PdRu3GeSi3 (Pm)

This crystal was derived from PtNi3GeSi3 (Pm; itself made from NiSi by substitution) by replacing Pt by Pd, then replacing Ni by Ru.

How was it computed?
PBEsol: plane-wave DFT, gave the structure
SevenNet-l3i5: machine-learned potential, relaxed for itself
r2SCAN: meta-GGA DFT, relaxed for itself

Computing times, on virtual CPUs of a shared Intel Xeon (Granite Rapids) server
Method | k-points | One run
PBEsol | 8×12×7 | 2.2 min on 4 CPUs
r2SCAN | 8×12×7 | 2.4 min on 2 CPUs
SevenNet-l3i5 | n/a | 1 s on 1 CPU
One run is the wall time to compute the 8-atom cell from scratch, at fixed geometry with those k-points, plus any analysis of its bands, orbitals and charges, which differs between methods.

The cell's proportions changed by 26% as it relaxed. The density of states is a broadened average over interpolated bands, and can be 20% or more from the value at the Fermi level itself.

Where are the atoms?
The crystal is monoclinic (Pm). Its primitive cell in extended XYZ format, in Å:
8
Lattice="5.735 0 -0.0039 0 -3.0211 0 0.0227 0 -6.3871" pbc="T T T"
Si 1.14 0 -2.874
Si 1.832 -1.511 -6.025
Si 3.886 0 -0.307
Ru 2.903 0 -4.477
Ru 2.816 -1.511 -1.903
Ru 0.085 0 -5.134
Ge 4.658 -1.511 -3.577
Pd 5.711 -1.511 -1.268

What does the calculation predict?
Formation energy (eV/atom): PBEsol gives −0.563, SevenNet-l3i5 gives −0.517, r2SCAN gives −0.516
Volume per atom (Å³): PBEsol gives 13.83, SevenNet-l3i5 gives 14.31, r2SCAN gives 14.02
Bulk modulus (GPa): SevenNet-l3i5 gives 172
Density of states at E_F (states/eV per atom): PBEsol gives 0.49, r2SCAN gives 0.44

It has no band gap in PBEsol, and the states at the Fermi level are mainly Ru d.

What is known of its stability?
At 0 K, SevenNet-l3i5 finds no imaginary vibration in a supercell of 16 atoms.